Relaxed structures: Co4NiSi10

Biaxial strain was applied to Co4NiSi10 in the (10-10) plane. Positive strain is tensile. Indices refer to the conventional cell of the ordered crystal (R-3m). On the cubic axes of the simpler crystal in which Co and Ni aren't told apart, (10-10) is of the type {211}. The atoms and the rest of the lattice relaxed, so that the only stress is the imposed one.

Co4NiSi10 (R-3m), -1.5% biaxial strain in the (10-10) plane, relaxed in PBE (VASP):
{"group": "C2/m", "cell": {"a": 6.659, "b": 3.736, "c": 15.461, "beta": 98.8}, "sites": [["Co", "4i", 0.1008, 0.5, 0.8003], ["Co", "4i", 0.2, 0, 0.5998], ["Ni", "2a", 0, 0, 0], ["Si", "4i", 0.0476, 0.5, 0.6489], ["Si", "4i", 0.0529, 0, 0.1542], ["Si", "4i", 0.1476, 0, 0.4494], ["Si", "4i", 0.1517, 0.5, 0.9482], ["Si", "4i", 0.2478, 0.5, 0.2507]]}

Co4NiSi10 (R-3m), -3% biaxial strain in the (10-10) plane, relaxed in PBE (VASP):
{"group": "C2/m", "cell": {"a": 6.755, "b": 3.679, "c": 15.254, "beta": 99.47}, "sites": [["Co", "4i", 0.1014, 0.5, 0.8003], ["Co", "4i", 0.1998, 0, 0.5997], ["Ni", "2a", 0, 0, 0], ["Si", "4i", 0.0449, 0.5, 0.6482], ["Si", "4i", 0.0548, 0, 0.1548], ["Si", "4i", 0.1451, 0, 0.4486], ["Si", "4i", 0.1544, 0.5, 0.949], ["Si", "4i", 0.245, 0.5, 0.2499]]}

Co4NiSi10 (R-3m), -4.5% biaxial strain in the (10-10) plane, relaxed in PBE (VASP):
{"group": "C2/m", "cell": {"a": 6.854, "b": 3.622, "c": 15.029, "beta": 99.73}, "sites": [["Co", "4i", 0.1035, 0.5, 0.8002], ["Co", "4i", 0.2009, 0, 0.5997], ["Ni", "2a", 0, 0, 0], ["Si", "4i", 0.043, 0.5, 0.6475], ["Si", "4i", 0.0557, 0, 0.1552], ["Si", "4i", 0.1409, 0, 0.4478], ["Si", "4i", 0.1577, 0.5, 0.9497], ["Si", "4i", 0.2403, 0.5, 0.2493]]}

Co4NiSi10 (R-3m), -4.5% biaxial strain in the (10-10) plane, other dimensions held, relaxed in PBE (VASP):
{"group": "C2/m", "cell": {"a": 6.57, "b": 3.622, "c": 14.975, "beta": 98.41}, "sites": [["Co", "4i", 0.1012, 0.5, 0.8004], ["Co", "4i", 0.2003, 0, 0.5998], ["Ni", "2a", 0, 0, 0], ["Si", "4i", 0.0453, 0.5, 0.6485], ["Si", "4i", 0.055, 0, 0.1542], ["Si", "4i", 0.1447, 0, 0.4488], ["Si", "4i", 0.1543, 0.5, 0.949], ["Si", "4i", 0.245, 0.5, 0.25]]}
